Relaxed structures from a DFT study of interstitial F in BAs (F-43m)

They can include metastable forms and reference structures, such as a clean host or a free molecule. Learned potentials proposed many of the starting structures, and made any amorphous part.

A periodic cell (As64B64F, charge +1), relaxed in r2SCAN:
129
Lattice="-9.5689 0 9.5689 0 9.5689 9.5689 -9.5689 9.5689 0" pbc="T T T"
B -4.817 7.126 2.405
B -7.223 9.534 2.401
As -3.589 3.584 3.579
As -6.007 5.939 3.598
As -8.407 8.344 3.596
As -10.766 10.761 3.579
B -4.778 0.005 4.782
B -2.384 2.398 4.771
B -4.788 4.765 4.783
B -7.19 7.16 4.785
B -4.8 9.547 4.81
B -9.579 9.564 4.779
As -3.59 5.999 5.939
As -8.335 10.761 5.926
As -10.737 13.181 5.928
As -5.982 3.571 5.987
As -8.383 5.968 5.982
As -10.774 8.369 5.982
As -5.996 8.352 5.992
As -13.145 10.772 5.975
B -2.358 4.859 7.087
B -9.47 12 7.067
B -7.178 4.774 7.176
B -14.349 7.192 7.183
B -9.576 7.173 7.175
B -4.78 7.168 7.169
B -16.734 9.57 7.183
B -11.948 9.597 7.18
B -7.179 9.571 7.167
B -2.393 9.563 7.17
B -14.326 11.962 7.186
As -10.609 10.811 8.223
As -8.345 13.17 8.341
As -13.118 13.281 8.252
As -10.753 15.569 8.345
As -8.377 3.584 8.372
As -10.769 5.977 8.372
As -5.981 5.975 8.366
As -13.16 8.386 8.404
As -8.375 8.371 8.364
As -3.59 8.369 8.364
As -15.541 10.76 8.406
As -5.98 10.761 8.364
B -11.718 12.183 9.254
B -9.562 9.6 9.546
B -9.567 14.351 9.536
B -7.231 16.688 9.55
B -9.571 4.783 9.566
B -11.971 7.17 9.57
B -7.173 7.18 9.556
B -2.389 7.177 9.554
B -14.492 9.436 9.639
B -4.784 9.567 9.558
B -0.004 9.562 9.561
F -12.657 11.125 9.65
B -16.754 11.952 9.571
B -7.173 11.964 9.552
B -2.395 11.956 9.561
B -4.789 14.348 9.56
B -14.327 14.358 9.553
As -8.37 5.988 10.747
As -10.782 8.389 10.738
As -15.544 13.15 10.742
As -10.75 13.168 10.749
As -10.768 3.583 10.756
As -13.166 5.969 10.763
As -15.663 8.256 10.793
As -5.978 8.374 10.754
As -17.953 10.754 10.764
As -8.363 10.767 10.753
As -3.59 10.761 10.756
As -5.982 13.151 10.756
As -8.399 15.517 10.752
As -13.154 15.557 10.755
As -10.769 17.936 10.757
As -13.518 10.422 11.147
B -7.165 4.791 11.942
B -9.569 7.197 11.94
B -9.576 11.944 11.944
B -11.974 14.346 11.943
B -9.587 16.724 11.948
B -9.571 2.39 11.953
B -11.962 4.78 11.952
B -4.782 7.182 11.953
B -11.968 9.513 12.03
B -7.171 9.572 11.953
B -2.393 9.567 11.951
B -14.402 11.979 12.015
B -4.784 11.958 11.952
B -7.197 14.328 11.95
As -10.76 5.99 13.128
As -8.37 8.38 13.146
As -17.933 13.161 13.129
As -15.543 15.554 13.146
As -13.194 8.311 13.201
As -15.598 10.724 13.192
As -10.773 10.765 13.165
As -5.976 10.765 13.152
As -8.385 13.139 13.155
As -13.154 13.157 13.166
As -10.778 15.537 13.153
As -13.155 17.944 13.151
B -9.55 4.805 14.313
B -11.948 7.165 14.345
B -7.168 7.187 14.341
B -9.565 9.568 14.35
B -16.743 11.976 14.335
B -9.578 14.343 14.348
B -14.353 14.362 14.349
B -11.966 16.744 14.349
B -11.966 11.957 14.359
B -7.178 11.951 14.35
As -10.765 8.374 15.537
As -15.542 13.158 15.535
As -17.931 15.559 15.529
As -15.542 17.949 15.547
As -13.162 10.759 15.551
As -8.37 10.763 15.553
As -10.768 13.154 15.552
As -13.157 15.555 15.552
B -9.557 7.188 16.724
B -14.356 11.959 16.738
B -9.571 11.956 16.745
B -16.728 14.367 16.722
B -11.966 14.352 16.745
As -10.768 10.759 17.936
As -13.16 13.152 17.936
As -15.548 15.548 17.932
As -17.943 17.938 17.932

A periodic cell (As27B27F, charge +1), relaxed in r2SCAN:
55
Lattice="-7.1767 0 7.1767 0 7.1767 7.1767 -7.1767 7.1767 0" pbc="T T T"
B -2.412 0.043 2.379
B -4.769 2.444 2.375
As -3.581 3.63 3.589
As -6.002 6.002 3.569
As -8.395 8.405 3.591
B -2.524 2.297 4.819
B -4.801 4.806 4.764
B -7.201 7.197 4.764
F -1.011 4.31 4.898
As -6.012 3.62 5.945
As -8.406 6.006 5.944
As -3.578 5.99 5.927
As -5.992 8.395 5.928
As -10.904 8.311 5.973
As -8.719 10.431 6.345
B -7.201 4.822 7.141
B -9.625 7.175 7.146
B -4.766 7.215 7.125
B -4.862 2.405 7.167
B -2.475 4.803 7.238
B -0.061 7.201 7.151
B -7.145 9.579 7.176
As -8.393 3.633 8.337
As -10.814 5.991 8.349
As -5.984 6.034 8.29
As -8.444 8.406 8.324
As -3.594 8.414 8.34
As -13.226 8.39 8.362
As -10.858 10.776 8.383
As -5.994 10.804 8.363
As -8.402 13.174 8.365
B -7.144 7.313 9.429
B -9.566 4.838 9.537
B -4.798 4.854 9.514
B -12.001 7.201 9.546
B -7.219 2.445 9.557
B -9.617 9.599 9.558
B -7.202 11.987 9.557
As -8.365 6.196 10.557
As -10.807 8.398 10.74
As -5.995 8.44 10.711
As -13.121 10.817 10.665
As -8.406 10.796 10.734
As -10.79 13.195 10.73
B -7.025 5.076 11.631
B -9.561 7.217 11.912
B -4.861 7.179 11.907
B -11.989 9.624 11.929
B -7.203 9.606 11.928
B -9.602 11.993 11.93
As -8.397 8.414 13.119
As -10.79 10.799 13.125
As -13.203 13.193 13.131
B -9.588 9.61 14.324
B -12 11.979 14.316

A periodic cell (As64B64F, charge +1), relaxed in r2SCAN:
129
Lattice="-9.5689 0 9.5689 0 9.5689 9.5689 -9.5689 9.5689 0" pbc="T T T"
B -2.397 0.009 2.4
B -4.766 2.403 2.402
B -0.01 2.416 2.405
B -4.791 7.172 2.395
B -7.19 9.568 2.397
As -3.569 3.592 3.623
As -5.983 5.976 3.592
As -8.378 8.367 3.591
As -10.774 10.768 3.62
B -4.789 4.775 4.79
B -7.179 7.173 4.787
B -9.579 9.559 4.789
B -12.08 11.828 4.853
F -0.934 4.264 4.954
As -5.994 3.582 5.983
As -8.379 5.979 5.978
As -3.567 5.953 5.964
As -10.778 8.364 5.982
As -5.971 8.369 5.969
As -13.273 10.66 6.009
As -8.374 10.76 5.961
As -11.1 12.783 6.369
B -4.837 2.364 7.196
B -7.183 4.786 7.174
B -9.574 7.177 7.173
B -4.763 7.171 7.162
B -0.022 7.171 7.164
B -12 9.527 7.187
B -7.167 9.576 7.164
B -9.537 11.913 7.226
B -12.032 14.323 7.27
As -8.37 8.383 8.35
As -8.38 3.59 8.368
As -10.772 5.981 8.366
As -5.976 5.985 8.353
As -13.19 8.343 8.383
As -3.583 8.376 8.365
As -15.593 10.743 8.388
As -10.812 10.726 8.405
As -5.977 10.772 8.366
As -13.24 13.127 8.439
As -8.374 13.167 8.384
As -10.771 15.536 8.383
B -7.159 7.199 9.536
B -9.556 9.582 9.549
B -11.959 2.4 9.567
B -7.2 2.392 9.576
B -9.567 4.795 9.558
B -4.814 4.798 9.583
B -11.969 7.171 9.565
B -2.399 7.178 9.569
B -14.374 9.559 9.575
B -4.776 9.579 9.56
B -0.014 9.568 9.572
B -11.992 11.949 9.6
B -7.169 11.968 9.568
B -9.577 14.35 9.579
B -4.789 14.354 9.566
B -7.191 16.738 9.568
As -8.353 6.009 10.717
As -10.775 8.422 10.708
As -5.973 8.386 10.749
As -15.551 13.159 10.747
As -10.761 3.601 10.76
As -13.163 5.976 10.769
As -15.566 8.365 10.77
As -17.962 10.764 10.776
As -13.185 10.752 10.784
As -8.374 10.78 10.753
As -3.582 10.774 10.765
As -10.777 13.154 10.77
As -5.974 13.162 10.772
As -8.378 15.546 10.773
As -13.163 15.55 10.761
As -10.771 17.942 10.771
B -9.528 7.293 11.841
B -7.132 4.816 11.9
B -4.78 7.189 11.947
B -7.165 9.593 11.939
B -11.932 4.805 11.962
B -11.965 9.57 11.958
B -14.37 11.969 11.962
B -9.575 11.963 11.958
B -7.179 14.35 11.965
B -11.971 14.355 11.96
B -9.578 16.743 11.964
As -10.717 6.157 12.988
As -8.361 8.41 13.128
As -5.982 10.774 13.149
As -17.859 13.189 13.071
As -15.539 15.562 13.138
As -13.16 8.368 13.154
As -15.558 10.765 13.156
As -10.771 10.768 13.153
As -13.166 13.158 13.154
As -8.379 13.156 13.156
As -10.773 15.547 13.157
As -13.165 17.942 13.154
B -9.362 5.049 14.05
B -11.93 7.181 14.333
B -7.176 7.192 14.324
B -4.843 9.524 14.337
B -14.353 9.572 14.346
B -9.569 9.577 14.342
B -16.745 11.983 14.345
B -11.967 11.965 14.349
B -7.183 11.96 14.349
B -14.358 14.36 14.343
B -11.972 16.744 14.349
B -9.575 14.353 14.351
As -10.765 8.383 15.54
As -13.159 10.768 15.544
As -8.381 10.766 15.545
As -15.546 13.161 15.543
As -10.772 13.158 15.546
As -13.167 15.548 15.545
As -17.926 15.583 15.535
As -15.581 17.925 15.541
B -11.961 9.575 16.741
B -7.204 9.554 16.741
B -14.351 11.966 16.741
B -9.575 11.964 16.741
B -16.755 14.348 16.727
B -11.968 14.355 16.74
B -14.378 16.733 16.735
As -10.767 10.769 17.94
As -13.158 13.161 17.94
As -15.565 15.541 17.94
As -17.963 17.931 17.944

A periodic cell (As27B27F, charge +1), relaxed in r2SCAN:
55
Lattice="-7.1767 0 7.1767 0 7.1767 7.1767 -7.1767 7.1767 0" pbc="T T T"
B -4.802 4.797 0.008
B -4.818 2.42 2.42
B -0.034 2.402 2.422
B -7.173 4.81 2.407
As -5.972 6.152 3.439
As -3.527 3.619 3.51
As -8.401 8.377 3.6
B -4.622 5.037 4.476
B -4.803 0.003 4.807
B -2.409 2.424 4.794
B -9.586 4.791 4.809
B -0.022 4.794 4.797
B -7.165 7.196 4.777
B -2.458 7.151 4.777
B -4.805 9.581 4.796
F -5.723 4.19 4.925
As -8.366 5.975 5.976
As -3.627 5.983 5.984
As -10.776 8.382 5.973
As -6 8.389 5.985
As -8.386 10.774 5.988
As -6.309 3.256 6.397
B -2.421 4.775 7.178
B -9.554 7.199 7.176
B -4.835 7.177 7.187
B -0.047 7.151 7.19
B -11.932 9.553 7.232
B -7.19 9.585 7.191
B -2.462 9.557 7.206
B -7.243 4.789 7.275
As -10.765 6.011 8.339
As -8.447 3.578 8.414
As -6.002 5.986 8.408
As -13.21 8.376 8.374
As -8.374 8.392 8.386
As -3.646 8.365 8.401
As -10.772 10.781 8.406
As -5.997 10.784 8.381
As -8.413 13.145 8.39
B -9.56 4.829 9.545
B -11.934 7.275 9.489
B -4.804 4.791 9.595
B -7.189 7.207 9.604
B -2.424 7.179 9.588
B -9.55 9.595 9.599
As -8.383 5.996 10.77
As -10.774 8.411 10.76
As -6.001 8.394 10.821
As -13.179 10.774 10.778
As -8.365 10.785 10.82
As -10.783 13.16 10.785
B -7.31 9.453 12.065
As -8.504 8.284 13.192
As -10.79 10.773 13.164
As -13.18 13.16 13.166

A periodic cell (As64B64F, charge +1), relaxed in r2SCAN:
129
Lattice="-9.5689 0 9.5689 0 9.5689 9.5689 -9.5689 9.5689 0" pbc="T T T"
B -4.789 2.42 2.407
B -0.012 2.401 2.394
B -7.148 4.802 2.399
B -7.177 9.568 2.392
As -5.933 6.147 3.433
As -3.483 3.625 3.487
As -8.375 8.37 3.588
As -10.771 10.766 3.589
B -4.565 5.04 4.476
B -2.389 2.419 4.776
B -11.962 7.176 4.79
B -7.145 7.183 4.768
B -9.567 9.574 4.78
F -5.658 4.174 4.92
As -8.353 5.96 5.964
As -3.574 6.008 5.968
As -10.756 8.374 5.971
As -5.981 8.384 5.976
As -13.161 10.769 5.962
As -8.373 10.769 5.977
As -10.76 13.162 5.978
As -6.323 3.223 6.37
B -2.402 4.777 7.162
B -9.548 7.175 7.163
B -4.805 7.172 7.167
B -0.023 7.162 7.171
B -11.953 9.582 7.165
B -7.177 9.577 7.176
B -2.417 9.553 7.175
B -14.332 11.913 7.234
B -9.565 11.967 7.176
B -4.788 11.964 7.175
B -7.18 14.356 7.175
B -7.241 4.767 7.262
As -8.445 3.557 8.433
As -10.757 5.987 8.353
As -5.984 5.971 8.386
As -13.154 8.386 8.351
As -8.367 8.376 8.368
As -3.609 8.363 8.379
As -15.593 10.722 8.411
As -10.761 10.774 8.369
As -5.981 10.771 8.374
As -13.16 13.166 8.386
As -8.372 13.162 8.374
As -10.781 15.54 8.375
B -11.943 7.199 9.536
B -14.349 4.794 9.561
B -9.589 4.8 9.576
B -7.181 7.181 9.572
B -2.405 7.171 9.572
B -14.341 9.577 9.555
B -9.561 9.579 9.564
B -4.797 9.57 9.574
B -16.771 11.948 9.601
B -11.955 11.968 9.571
B -7.175 11.969 9.572
B -2.411 11.96 9.575
B -14.361 14.35 9.582
B -9.573 14.352 9.569
B -7.183 16.738 9.57
B -9.586 19.128 9.578
As -10.755 3.59 10.738
As -13.134 6.009 10.719
As -15.556 8.415 10.716
As -8.375 5.982 10.763
As -10.758 8.385 10.752
As -5.984 8.376 10.775
As -17.964 10.752 10.787
As -13.159 10.777 10.757
As -8.367 10.775 10.769
As -3.606 10.765 10.777
As -15.56 13.154 10.774
As -10.759 13.162 10.775
As -5.975 13.17 10.763
As -13.162 15.547 10.775
As -8.379 15.542 10.772
As -10.779 17.934 10.773
B -11.899 4.819 11.889
B -9.562 7.19 11.949
B -14.312 7.284 11.851
B -11.95 9.591 11.944
B -7.185 4.786 11.963
B -4.792 7.176 11.968
B -7.179 9.581 11.972
B -2.404 9.569 11.967
B -14.358 11.962 11.961
B -9.553 11.97 11.973
B -11.964 14.351 11.968
B -9.574 16.741 11.966
As -10.75 5.994 13.14
As -13.145 8.406 13.133
As -8.378 8.373 13.156
As -15.554 10.767 13.156
As -10.766 10.771 13.154
As -5.987 10.772 13.192
As -17.947 13.158 13.157
As -13.164 13.157 13.16
As -8.357 13.16 13.194
As -15.556 15.548 13.16
As -10.769 15.548 13.162
As -13.16 17.937 13.162
B -9.57 4.791 14.347
B -11.961 7.188 14.328
B -9.626 9.521 14.341
B -14.352 9.576 14.346
B -7.186 7.175 14.352
B -7.303 11.828 14.425
B -16.748 11.965 14.351
B -11.967 11.96 14.352
B -9.575 14.346 14.361
B -14.359 14.354 14.354
B -14.362 19.13 14.36
As -10.795 8.353 15.544
As -13.162 10.766 15.548
As -15.554 13.159 15.549
As -17.947 15.549 15.549
As -13.163 15.549 15.548
As -8.488 10.657 15.581
As -10.777 13.151 15.554
As -15.561 17.933 15.553
B -11.965 14.355 16.744
B -14.357 16.747 16.744
B -9.619 11.932 16.764
B -16.782 19.095 16.759
As -13.161 13.158 17.939
As -15.553 15.551 17.939
As -10.804 10.742 17.958
As -17.971 17.911 17.955

A periodic cell (As64B64F, atomic moments summing to 0.6 μB), relaxed in r2SCAN:
129
Lattice="-9.5689 0 9.5689 0 9.5689 9.5689 -9.5689 9.5689 0" pbc="T T T"
B -4.8 4.764 0.037
B -7.203 7.184 0.039
B -2.382 2.346 0.057
B -4.782 2.379 2.415
B -7.182 4.783 2.411
B -9.522 7.199 2.359
B -11.94 9.579 2.396
As -3.583 3.591 3.592
As -5.975 5.984 3.591
As -8.332 8.401 3.567
As -10.736 10.798 3.574
B -11.683 7.413 4.625
B -9.454 9.681 4.747
B -7.179 2.39 4.798
B -2.381 2.4 4.782
B -9.579 4.804 4.792
B -4.78 4.788 4.787
B -7.167 7.188 4.779
B -2.389 7.178 4.788
B -14.341 9.56 4.802
F -12.162 6.691 5.74
As -10.597 8.547 5.926
As -5.978 3.593 5.982
As -8.368 5.994 5.975
As -3.584 5.982 5.984
As -5.976 8.375 5.985
As -13.145 10.773 5.978
As -8.325 10.806 5.985
As -10.76 13.16 5.986
B -9.566 7.203 7.147
B -11.934 9.575 7.146
B -9.576 2.4 7.175
B -4.778 2.397 7.175
B -7.176 4.793 7.174
B -4.779 7.18 7.181
B -16.743 9.566 7.178
B -7.173 9.567 7.184
B -2.39 9.569 7.183
B -4.797 11.931 7.201
B -9.563 11.963 7.18
B -7.201 14.342 7.195
B -11.956 14.357 7.181
B -9.567 16.746 7.183
As -10.788 5.984 8.345
As -13.144 8.352 8.342
As -8.375 3.597 8.366
As -5.979 5.985 8.374
As -8.372 8.369 8.377
As -3.583 8.374 8.381
As -5.985 10.743 8.396
As -15.541 10.765 8.366
As -10.762 10.765 8.374
As -13.151 13.158 8.374
As -8.385 13.151 8.392
As -10.761 15.551 8.381
B -9.576 4.801 9.55
B -14.334 9.563 9.547
B -9.559 0.01 9.561
B -7.168 2.401 9.559
B -4.78 4.788 9.568
B -11.963 7.171 9.563
B -7.173 7.177 9.574
B -9.569 9.567 9.573
B -4.777 9.56 9.591
B -11.955 11.963 9.57
B -7.18 11.955 9.584
B -9.57 14.358 9.584
B -11.954 16.75 9.574
As -10.759 3.598 10.76
As -13.159 5.977 10.768
As -8.377 5.982 10.76
As -15.535 8.377 10.755
As -10.767 8.369 10.764
As -5.977 8.366 10.779
As -3.579 10.747 10.796
As -17.928 10.776 10.755
As -13.152 10.762 10.757
As -8.375 10.76 10.778
As -5.989 13.143 10.797
As -15.544 13.162 10.764
As -10.765 13.158 10.774
As -13.152 15.553 10.766
As -8.364 15.552 10.773
As -10.749 17.952 10.758
B -9.552 2.417 11.945
B -16.713 9.587 11.942
B -11.958 4.787 11.961
B -7.174 4.792 11.956
B -14.349 7.179 11.96
B -9.57 7.175 11.962
B -11.962 9.567 11.961
B -7.175 9.564 11.974
B -14.339 11.967 11.955
B -9.571 11.961 11.973
B -11.953 14.371 11.964
B -14.337 16.744 11.973
As -10.694 15.578 13.09
As -13.137 17.967 13.147
As -10.764 5.98 13.16
As -13.156 8.372 13.161
As -8.375 8.368 13.163
As -15.535 10.775 13.154
As -10.769 10.762 13.163
As -5.981 10.755 13.178
As -17.933 13.166 13.156
As -13.148 13.162 13.159
As -8.38 13.156 13.176
As -15.549 15.551 13.159
B -16.747 11.956 14.34
B -14.415 14.291 14.322
B -14.35 9.571 14.356
B -9.57 9.568 14.359
B -11.965 11.959 14.36
B -19.135 14.355 14.356
B -16.748 16.74 14.36
As -10.764 8.372 15.556
As -13.16 10.762 15.559
As -8.377 10.763 15.559
As -15.593 13.11 15.558
As -10.79 13.165 15.56
As -17.944 15.545 15.558
As -15.549 17.925 15.56
As -13.646 15.069 15.994
B -14.445 16.73 16.826
B -11.998 14.233 16.856
As -10.765 10.767 17.948
As -17.938 17.939 17.948
As -13.171 13.061 18.041
As -15.62 15.537 18.019

A periodic cell (As27B27F, charge +1), relaxed in HSE06:
55
Lattice="-7.1767 0 7.1767 0 7.1767 7.1767 -7.1767 7.1767 0" pbc="T T T"
F -6.894 7.485 1.039
B -4.773 2.403 2.385
As -5.975 6.034 3.539
As -8.317 8.379 3.539
As -3.575 3.6 3.562
B -2.367 2.382 4.735
B -4.794 4.807 4.735
B -4.787 0.02 4.792
B -7.158 2.39 4.79
B -9.544 4.808 4.798
B -0.011 4.804 4.812
B -7.149 7.204 4.773
B -2.376 7.164 4.808
As -10.725 8.37 5.949
As -5.981 3.626 5.95
As -8.342 6.009 5.969
As -3.616 5.975 5.958
As -5.962 8.392 5.978
As -8.378 10.738 5.959
B -0.265 6.914 7.008
B -4.754 2.419 7.084
B -2.5 4.678 7.117
B -9.538 2.402 7.2
B -11.95 4.814 7.201
B -7.152 4.815 7.177
B -9.537 7.199 7.176
B -4.772 7.191 7.176
B -7.164 9.579 7.177
As -8.549 12.979 8.334
As -8.33 3.619 8.371
As -10.731 6.02 8.371
As -5.963 6.006 8.374
As -8.349 8.389 8.375
As -3.576 8.383 8.364
As -10.776 10.755 8.43
As -5.97 10.775 8.364
As -12.764 8.764 8.655
B -2.381 7.175 9.542
B -7.179 11.971 9.539
B -9.547 4.803 9.572
B -4.778 4.831 9.605
B -11.833 7.239 9.639
B -7.162 7.192 9.579
B -9.523 9.576 9.603
B -14.284 9.702 9.641
As -8.356 5.996 10.767
As -10.68 8.403 10.845
As -5.965 8.388 10.759
As -8.341 10.787 10.777
As -13.127 10.854 10.849
As -10.743 13.19 10.779
B -11.925 9.605 12.004
As -8.391 8.378 13.135
As -13.151 13.143 13.141
As -10.731 10.799 13.188

A periodic cell (As27B27F, net moment 1 μB), relaxed in HSE06:
55
Lattice="-7.1767 0 7.1767 0 7.1767 7.1767 -7.1767 7.1767 0" pbc="T T T"
F -6.857 7.52 1.035
B -4.775 2.4 2.381
As -5.979 6.013 3.542
As -8.34 8.375 3.542
As -3.578 3.598 3.564
B -2.377 2.377 4.745
B -4.8 4.799 4.744
B -4.782 0.013 4.786
B -7.164 2.394 4.785
B -9.549 4.803 4.79
B -7.159 7.194 4.769
B -2.371 7.176 4.81
B -7.175 11.985 4.814
As -5.977 3.607 5.956
As -8.351 6.001 5.971
As -3.606 5.975 5.953
As -10.745 8.377 5.956
As -5.967 8.386 5.971
As -8.377 10.748 5.953
B -0.227 6.95 7.034
B -4.745 2.431 7.106
B -2.471 4.704 7.118
B -9.538 2.401 7.196
B -11.95 4.813 7.196
B -7.157 4.802 7.175
B -9.552 7.196 7.175
B -4.776 7.184 7.169
B -7.169 9.576 7.17
As -8.523 13.003 8.312
As -8.333 3.607 8.381
As -10.746 6.018 8.381
As -5.965 5.996 8.369
As -8.357 8.388 8.369
As -3.578 8.379 8.358
As -10.764 10.767 8.373
As -5.974 10.774 8.358
As -12.666 8.866 8.8
B -2.382 7.167 9.536
B -7.186 11.969 9.535
B -9.549 4.802 9.568
B -4.773 4.814 9.586
B -7.165 7.188 9.571
B -9.54 9.58 9.585
B -11.853 7.207 9.657
B -14.32 9.681 9.66
As -8.357 5.995 10.768
As -10.687 8.389 10.837
As -5.969 8.384 10.756
As -13.14 10.845 10.839
As -8.35 10.78 10.763
As -10.749 13.18 10.764
B -11.931 9.599 11.997
As -8.382 8.378 13.137
As -13.148 13.151 13.141
As -10.736 10.793 13.181

A periodic cell (As27B27F, charge -1), relaxed in HSE06:
55
Lattice="-7.1767 0 7.1767 0 7.1767 7.1767 -7.1767 7.1767 0" pbc="T T T"
B -0.012 0.009 0.017
B -2.383 2.382 0.016
B -4.786 4.784 0.057
B -2.376 0.017 2.38
B -4.787 2.39 2.397
B -0.019 2.373 2.381
B -7.18 4.782 2.397
B -2.392 4.785 2.397
B -4.785 7.178 2.398
As -3.587 3.586 3.588
As -5.984 5.981 3.587
As -8.374 8.372 3.579
B -4.784 0.045 4.792
B -7.179 2.39 4.789
B -9.523 4.786 4.792
B -4.785 4.784 4.79
B -0.05 4.781 4.792
B -7.179 7.179 4.792
B -2.393 7.177 4.789
B -4.788 9.523 4.792
B -9.568 9.566 4.793
As -5.982 3.586 5.982
As -8.362 5.98 5.979
As -3.588 5.981 5.982
As -10.766 8.382 5.979
As -5.981 8.362 5.979
As -8.387 10.765 5.98
B -7.179 4.785 7.185
B -9.572 7.173 7.182
B -4.788 7.177 7.186
B -11.96 9.566 7.185
B -7.176 9.571 7.181
B -9.57 11.958 7.187
As -8.375 3.579 8.371
As -10.767 5.979 8.384
As -5.979 5.976 8.367
As -13.167 8.37 8.37
As -8.373 8.372 8.376
As -3.581 8.374 8.369
As -10.77 10.767 8.367
As -5.981 10.766 8.384
As -8.373 13.165 8.37
B -4.786 4.783 9.535
B -7.174 7.172 9.58
B -9.574 9.572 9.58
As -13.198 10.726 10.732
As -10.729 13.194 10.731
As -8.383 5.977 10.767
As -10.769 8.364 10.767
As -5.978 8.38 10.767
As -8.366 10.767 10.767
F -11.966 11.964 11.941
As -8.374 8.371 13.166
As -10.74 10.738 13.188
As -13.187 13.183 13.188

A periodic cell (As27B27F, charge +1), relaxed in DD-RSH-CAM:
55
Lattice="-7.1767 0 7.1767 0 7.1767 7.1767 -7.1767 7.1767 0" pbc="T T T"
F -6.892 7.486 1.039
B -4.772 2.404 2.385
As -5.976 6.035 3.539
As -8.315 8.379 3.538
As -3.575 3.6 3.563
B -2.366 2.382 4.734
B -4.794 4.808 4.734
B -4.787 0.021 4.791
B -7.157 2.39 4.79
B -9.545 4.808 4.798
B -0.01 4.805 4.814
B -7.149 7.204 4.774
B -2.375 7.165 4.809
As -5.982 3.627 5.95
As -10.724 8.369 5.948
As -8.343 6.008 5.968
As -3.616 5.976 5.958
As -5.962 8.391 5.977
As -8.378 10.738 5.96
B -0.262 6.917 7.011
B -4.759 2.414 7.082
B -2.501 4.677 7.117
B -9.538 2.402 7.201
B -11.95 4.814 7.202
B -7.152 4.816 7.177
B -9.537 7.199 7.176
B -4.773 7.191 7.177
B -7.164 9.579 7.177
As -8.548 12.98 8.336
As -8.33 3.62 8.371
As -10.73 6.019 8.371
As -5.963 6.006 8.374
As -8.349 8.388 8.374
As -3.576 8.384 8.364
As -10.779 10.751 8.431
As -5.97 10.776 8.364
As -12.769 8.759 8.654
B -2.38 7.177 9.542
B -7.178 11.972 9.539
B -9.546 4.803 9.573
B -4.779 4.832 9.605
B -11.834 7.238 9.637
B -7.162 7.192 9.579
B -9.523 9.575 9.603
B -14.285 9.701 9.64
As -8.356 5.996 10.768
As -10.68 8.402 10.844
As -5.965 8.389 10.758
As -8.34 10.788 10.777
As -13.128 10.853 10.848
As -10.742 13.19 10.778
B -11.926 9.604 12.003
As -8.389 8.38 13.137
As -13.149 13.145 13.143
As -10.731 10.798 13.187

A periodic cell (As27B27F, net moment 1 μB), relaxed in DD-RSH-CAM:
55
Lattice="-7.1767 0 7.1767 0 7.1767 7.1767 -7.1767 7.1767 0" pbc="T T T"
F -6.84 7.537 1.008
B -4.773 2.403 2.383
As -5.979 6.012 3.546
As -8.341 8.375 3.546
As -3.578 3.598 3.568
B -4.78 0.012 4.782
B -7.166 2.396 4.781
B -2.379 2.376 4.75
B -9.55 4.803 4.79
B -4.801 4.797 4.75
B -7.161 7.192 4.772
B -2.37 7.176 4.81
B -7.174 11.985 4.815
As -5.98 3.604 5.957
As -8.353 6 5.971
As -3.607 5.977 5.953
As -10.749 8.375 5.957
As -5.968 8.385 5.971
As -8.375 10.747 5.954
B -0.214 6.962 7.041
B -4.747 2.43 7.113
B -2.468 4.706 7.122
B -9.54 2.401 7.197
B -11.95 4.811 7.197
B -7.158 4.801 7.178
B -9.552 7.195 7.177
B -4.778 7.184 7.171
B -7.169 9.575 7.171
As -8.517 13.009 8.309
As -8.333 3.605 8.381
As -10.747 6.017 8.381
As -5.966 5.997 8.369
As -8.357 8.387 8.369
As -3.579 8.378 8.358
As -10.763 10.768 8.373
As -5.974 10.773 8.358
As -12.679 8.853 8.8
B -2.379 7.17 9.536
B -7.183 11.971 9.535
B -9.551 4.8 9.568
B -4.775 4.813 9.586
B -7.165 7.188 9.572
B -9.541 9.578 9.585
B -11.855 7.205 9.659
B -14.322 9.679 9.662
As -8.358 5.993 10.764
As -10.689 8.389 10.836
As -5.968 8.385 10.754
As -13.141 10.844 10.837
As -8.352 10.783 10.758
As -10.746 13.178 10.759
B -11.934 9.596 11.998
As -8.381 8.381 13.135
As -13.145 13.152 13.14
As -10.736 10.792 13.179

A periodic cell (As27B27F, charge -1), relaxed in DD-RSH-CAM:
55
Lattice="-7.1767 0 7.1767 0 7.1767 7.1767 -7.1767 7.1767 0" pbc="T T T"
B -0.006 0.003 0.01
B -2.389 2.387 0.01
B -4.786 4.783 0.058
B -2.382 0.009 2.387
B -4.787 2.388 2.398
B -0.012 2.381 2.387
B -7.18 4.783 2.398
B -2.391 4.785 2.398
B -4.785 7.178 2.398
As -3.589 3.586 3.586
As -5.983 5.981 3.587
As -8.374 8.372 3.575
B -4.784 0.047 4.793
B -7.179 2.39 4.789
B -9.52 4.786 4.793
B -4.786 4.783 4.791
B -0.051 4.781 4.794
B -7.18 7.178 4.792
B -2.392 7.178 4.789
B -4.788 9.521 4.794
B -9.569 9.565 4.792
As -5.983 3.586 5.981
As -8.361 5.979 5.98
As -3.589 5.982 5.981
As -10.767 8.384 5.979
As -5.982 8.36 5.979
As -8.388 10.763 5.979
B -7.178 4.785 7.187
B -9.573 7.173 7.182
B -4.787 7.178 7.186
B -11.961 9.567 7.186
B -7.175 9.571 7.183
B -9.569 11.959 7.186
As -8.377 3.576 8.368
As -10.768 5.977 8.386
As -5.979 5.977 8.365
As -13.17 8.37 8.369
As -8.375 8.372 8.375
As -3.578 8.374 8.37
As -10.769 10.768 8.365
As -5.98 10.766 8.386
As -8.372 13.167 8.369
B -4.785 4.784 9.531
B -7.174 7.172 9.581
B -9.574 9.572 9.581
As -13.189 10.734 10.738
As -10.736 13.186 10.738
As -8.383 5.976 10.767
As -10.77 8.364 10.768
As -5.978 8.38 10.768
As -8.365 10.767 10.767
F -11.964 11.963 11.943
As -8.374 8.372 13.167
As -10.745 10.744 13.181
As -13.179 13.177 13.181
